Relaxed structures: GaTe

Biaxial strain was applied to a sheet of GaTe in its plane. Positive strain is tensile. Only the atoms relaxed in the strained cells.

A sheet of GaTe, -1% biaxial strain in its plane, relaxed in PBEsol (GPAW):
4
Lattice="4.0102 0 0 -2.0051 3.4729 0 0 0 18.0066" pbc="T T F"
Te 2.005 1.158 6.49
Ga 0 2.315 7.786
Ga 0 2.315 10.221
Te 2.005 1.158 11.517

A sheet of GaTe, +1% biaxial strain in its plane, relaxed in PBEsol (GPAW):
4
Lattice="4.0912 0 0 -2.0456 3.5431 0 0 0 18.0066" pbc="T T F"
Te 2.046 1.181 6.527
Ga 0 2.362 7.784
Ga 0 2.362 10.223
Te 2.046 1.181 11.48

A sheet of GaTe, +2% biaxial strain in its plane, relaxed in PBEsol (GPAW):
4
Lattice="4.1317 0 0 -2.0658 3.5782 0 0 0 18.0066" pbc="T T F"
Te 2.066 1.193 6.546
Ga 0 2.385 7.783
Ga 0 2.385 10.224
Te 2.066 1.193 11.461
